Relaxed structures: Pb4S3Te

The amount of Sb in Pb4S3Te was varied, by putting it in place of one Pb atom (site 2 of 3) in cells of 40, 16 and 8 atoms. In each cell the atoms and the lattice relaxed.

Sb substituting for Pb (site 2 of 3) in Pb4S3Te (Cm), 5% Sb, relaxed in r2SCAN+rVV10:
40
Lattice="3.3075 8.6713 -6.784 5.2765 8.7188 5.2345 7.5694 -4.3634 -7.6389" pbc="T T T"
Pb 11.65 8.836 -9.742
S 9.436 2.006 -9.516
S 9.351 6.569 -9.454
Pb 7.477 4.43 -8.997
Pb 14.281 10.905 -7.216
S 12.044 8.694 -6.879
Te 12.04 13.008 -6.902
Te 12.051 4.309 -6.818
Pb 10.026 6.606 -6.554
Pb 9.955 10.798 -6.558
Pb 9.957 2.094 -6.502
Te 7.755 -0.043 -6.095
S 7.753 4.315 -6.13
Te 7.766 8.644 -6.048
Pb 5.732 2.244 -5.773
Pb 5.703 6.398 -5.828
Pb 5.737 10.934 -5.796
Pb 5.687 -2.24 -5.638
Te 3.463 4.301 -5.308
S 3.588 8.665 -5.032
Pb 12.673 8.732 -4.072
Pb 12.66 4.495 -3.766
S 10.33 2.246 -3.493
S 10.493 6.392 -3.468
S 10.465 15.042 -3.471
S 10.355 10.882 -3.424
Pb 8.508 4.341 -3.327
Pb 8.501 13.059 -3.295
Pb 8.524 8.732 -2.948
S 6.2 2.039 -2.68
S 6.077 10.516 -2.652
S 5.926 6.725 -2.645
Pb 4.184 0.044 -2.495
Sb 4.343 8.69 -2.55
Pb 4.001 4.488 -2.142
S 1.778 2.223 -1.87
S 8.745 8.674 -0.05
Pb 6.723 6.616 0.327
Pb 6.689 10.782 0.335
S 4.443 4.347 0.704

Sb substituting for Pb (site 2 of 3) in Pb4S3Te (Cm), 5% Sb, relaxed in rVV10:
40
Lattice="3.3277 8.7502 -6.876 5.4036 8.7525 5.2933 7.6852 -4.3729 -7.6699" pbc="T T T"
S 11.278 4.37 -12.838
Pb 11.825 8.793 -9.817
S 9.54 2.13 -9.574
S 9.545 6.609 -9.567
Pb 7.645 4.361 -9.072
Pb 14.499 10.98 -7.268
Te 12.23 13.133 -6.952
Te 12.23 4.372 -6.918
S 12.234 8.77 -6.927
Pb 10.135 10.89 -6.557
Pb 10.149 2.105 -6.53
Pb 10.158 6.644 -6.53
S 7.874 4.377 -6.157
Te 7.87 -0.006 -6.131
Te 7.873 8.746 -6.121
Pb 5.806 2.272 -5.759
Pb 5.79 6.478 -5.837
Pb 5.782 11.006 -5.832
Pb 5.792 -2.249 -5.672
Te 3.497 4.366 -5.372
Pb 12.904 8.767 -4.075
S 10.566 2.225 -3.492
S 10.606 6.531 -3.49
S 10.591 10.966 -3.488
S 10.546 15.28 -3.5
Pb 8.659 4.335 -3.32
Pb 8.635 13.155 -3.326
Pb 8.704 8.754 -2.975
S 6.236 2.16 -2.7
S 6.052 6.778 -2.693
S 6.073 10.705 -2.688
Sb 4.372 8.76 -2.571
Pb 4.251 0.026 -2.502
Pb 4.153 4.403 -2.174
S 1.847 2.207 -1.913
S 8.911 8.745 -0.042
Pb 6.843 6.656 0.345
Pb 6.826 10.859 0.363
S 4.536 4.373 0.722
Pb 5.269 8.763 3.897

Sb substituting for Pb (site 2 of 3) in Pb4S3Te (Cm), 12.5% Sb, relaxed in r2SCAN+rVV10:
16
Lattice="-3.4651 0 6.9665 5.027 0 5.0655 0 8.7753 0" pbc="T T T"
Te 0.146 4.388 1.495
S 0.259 0 1.687
S 2.605 1.841 4.075
S 2.605 6.934 4.075
Sb 0.883 0 4.189
Pb 0.479 4.388 4.683
S -1.607 2.429 5.013
S -1.607 6.347 5.013
Pb 3.108 2.163 7.108
Pb 3.108 6.612 7.108
S 0.978 4.388 7.492
Te 0.938 0 7.556
Pb -1.124 2.267 7.906
Pb -1.124 6.508 7.906
Pb 1.434 4.388 10.298
Pb 1.413 0 10.652

Sb substituting for Pb (site 2 of 3) in Pb4S3Te (Cm), 12.5% Sb, relaxed in rVV10:
16
Lattice="-3.4782 0 6.9963 5.2193 0 5.1734 0 8.7898 0" pbc="T T T"
Te 0.155 4.395 1.51
S 0.254 0 1.681
S 2.679 1.913 4.139
S 2.679 6.877 4.139
Sb 0.936 0 4.278
Pb 0.599 4.395 4.722
S -1.596 2.341 5.039
S -1.596 6.449 5.039
Pb 3.285 2.151 7.206
Pb 3.285 6.638 7.206
Te 1.033 0 7.607
S 1.071 4.395 7.585
Pb -1.057 2.27 8.008
Pb -1.057 6.52 8.008
Pb 1.627 4.395 10.423
Pb 1.629 0 10.768

Sb substituting for Pb (site 2 of 3) in Pb4S3Te (Cm), 25% Sb, relaxed in r2SCAN+rVV10:
8
Lattice="-4.3625 -4.3034 0.9965 -4.3625 4.3034 0.9965 -0.7174 -4.3034 -5.8992" pbc="T T T"
Pb -2.64 -2.214 -3.773
Te -4.929 -4.303 -3.61
S -4.502 0 -3.487
Pb -7.002 -2.089 -2.776
S -2.565 -1.816 -0.914
Sb -4.452 0 -0.833
Pb -4.752 -4.303 -0.314
S -6.928 -2.487 0.083

Sb substituting for Pb (site 2 of 3) in Pb4S3Te (Cm), 25% Sb, relaxed in rVV10:
8
Lattice="-4.3831 -4.3826 0.9389 -4.3831 4.3826 0.9389 -0.8219 -4.3826 -6.0008" pbc="T T T"
Pb -2.748 -2.217 -3.926
Te -4.998 -4.383 -3.709
S -4.741 0 -3.574
Pb -7.132 -2.165 -2.987
S -2.567 -1.895 -1.002
Sb -4.498 0 -0.839
Pb -4.719 -4.383 -0.393
S -6.95 -2.487 -0.063
